Relaxed structures: In2YAlN4

In In2YAlN4, one Y atom in 4 was replaced by Zn, Cd or Pb. All runs used one cell of 32 atoms, in which the atoms and the lattice relaxed.

Zn substituting for Y in In2YAlN4 (Pm), 1 in 4, relaxed in PBEsol (Quantum ESPRESSO):
32
Lattice="-6.08 0 5.435 -6.1171 0 -5.4657 -0.0185 -6.8279 -5.4503" pbc="T T T"
Zn -7.131 -5.121 -8.258
Al -4.093 -6.825 -8.175
N -8.326 -6.682 -7.657
N -5.03 -5.121 -7.697
In -8.218 -6.777 -5.509
In -5.107 -5.121 -5.532
In -8.218 -3.465 -5.509
In -5.027 -1.707 -5.459
In -2.147 -6.819 -5.409
N -1.008 -5.121 -4.854
N -7.104 -1.729 -4.935
N -7.107 -5.121 -4.809
N -4.119 -6.799 -4.621
N -4.119 -3.443 -4.621
Al -4.029 -6.756 -2.724
Al -4.029 -3.486 -2.724
Al -10.173 -3.417 -2.74
Y -7.099 -1.629 -2.674
Y -7.13 -5.121 -2.61
N -2.209 -3.56 -2.191
N -10.938 -1.667 -2.197
N -4.839 -1.747 -2.182
N -4.895 -5.121 -2.133
N -8.383 -3.366 -2.135
In -5.044 -5.121 0.047
In -8.227 -3.423 0.026
In -5.008 -1.707 -0.008
N -7.086 -1.685 0.515
N -4.05 -3.409 0.832
N -10.149 -0.005 0.817
Y -7.08 -1.785 2.777
N -8.365 -0.048 3.315

Cd substituting for Y in In2YAlN4 (Pm), 1 in 4, spin-polarized, relaxed in PBEsol (Quantum ESPRESSO):
32
Lattice="-6.1389 0 5.4243 -6.1852 0 -5.4645 -0.0232 -6.8671 -5.4444" pbc="T T T"
Cd -7.149 -5.15 -8.255
N -8.495 -6.815 -7.6
N -4.94 -5.15 -7.634
In -8.31 -6.82 -5.454
In -5.152 -5.15 -5.472
In -8.31 -3.48 -5.454
In -5.094 -1.71 -5.45
N -7.181 -1.73 -4.932
N -7.178 -5.15 -4.791
N -4.158 -6.857 -4.622
N -4.158 -3.443 -4.622
Al -4.097 -6.82 -2.723
Al -4.097 -3.481 -2.723
Al -10.261 -3.426 -2.74
Y -7.18 -1.641 -2.667
Al -4.099 -0.008 -2.72
Y -7.208 -5.15 -2.542
N -4.937 -5.15 -2.179
N -8.466 -3.368 -2.174
N -11.072 -1.691 -2.201
N -4.91 -1.742 -2.181
N -2.31 -3.486 -2.136
In -5.06 -5.15 0
In -8.333 -3.411 -0.008
In -5.071 -1.724 -0.006
In -2.171 -0.023 0.012
N -7.162 -5.15 0.311
N -7.158 -1.703 0.513
N -4.108 -3.432 0.828
N -10.27 -0.002 0.808
Y -7.157 -1.792 2.777
N -8.443 -0.066 3.271

Pb substituting for Y in In2YAlN4 (Pm), 1 in 4, relaxed in PBEsol (Quantum ESPRESSO):
32
Lattice="-6.1205 0 5.4502 -6.2015 0 -5.5298 -0.0405 -6.9051 -5.49" pbc="T T T"
Pb -7.219 -5.179 -8.325
N -8.522 -6.891 -7.665
N -4.896 -5.179 -7.654
In -8.333 -6.878 -5.504
In -5.133 -5.179 -5.485
In -8.333 -3.48 -5.504
In -5.109 -1.717 -5.52
N -7.204 -1.728 -5.001
N -7.196 -5.179 -4.896
N -10.328 -6.9 -4.694
N -4.165 -3.446 -4.654
Al -4.117 -6.885 -2.75
Al -4.117 -3.473 -2.75
Al -10.251 -3.415 -2.793
Y -7.178 -1.68 -2.754
Al -4.09 -0.037 -2.753
Y -7.215 -5.179 -2.661
N -4.945 -5.179 -2.217
N -8.453 -3.398 -2.233
N -11.088 -1.706 -2.243
N -4.927 -1.747 -2.203
N -2.321 -3.466 -2.135
In -8.34 -3.416 -0.081
In -5.051 -5.179 -0.042
In -5.069 -1.735 -0.03
In -2.179 -0.037 -0.041
N -7.186 -5.179 0.334
N -7.163 -1.725 0.489
N -4.126 -3.458 0.836
N -4.125 -0.007 0.836
Y -7.137 -1.773 2.736
N -8.412 -0.054 3.257
